Relaxed structures: MgCo2O4

In MgCo2O4, every Co atom was replaced by V, Cr or Fe. Each began in the structure of MgCo2O4, and the atoms and the lattice relaxed within its symmetry.

MgCo2O4 (Fd-3m), relaxed in PBEsol (VASP):
{"group": "Fd-3m", "origin": 2, "cell": {"a": 8.068}, "sites": [["Co", "16c", 0, 0, 0], ["Mg", "8b", 0.125, 0.125, 0.625], ["O", "32e", 0.0149, 0.0149, 0.2351]]}

MgV2O4 (Fd-3m), spin-polarized, not the ground state, relaxed in PBEsol (VASP):
{"group": "Fd-3m", "origin": 2, "cell": {"a": 8.348}, "sites": [["Mg", "8b", 0.125, 0.125, 0.625], ["O", "32e", 0.0096, 0.0096, 0.2404], ["V", "16c", 0, 0, 0]]}

MgCr2O4 (Fd-3m), spin-polarized, not the ground state, relaxed in PBEsol (VASP):
{"group": "Fd-3m", "origin": 2, "cell": {"a": 8.33}, "sites": [["Cr", "16c", 0, 0, 0], ["Mg", "8b", 0.125, 0.125, 0.625], ["O", "32e", 0.0119, 0.0119, 0.2381]]}

MgFe2O4 (Fd-3m), spin-polarized, not the ground state, relaxed in PBEsol (VASP):
{"group": "Fd-3m", "origin": 2, "cell": {"a": 8.389}, "sites": [["Fe", "16d", 0, 0, 0.5], ["Mg", "8a", 0.125, 0.125, 0.125], ["O", "32e", 0.0106, 0.0106, 0.7394]]}

MgV2O4 (Fd-3m), held on the lattice of MgCo2O4, spin-polarized, relaxed in PBEsol (VASP):
{"group": "Fd-3m", "origin": 2, "cell": {"a": 8.068}, "sites": [["Mg", "8a", 0.125, 0.125, 0.125], ["O", "32e", 0.008, 0.008, 0.742], ["V", "16d", 0, 0, 0.5]]}
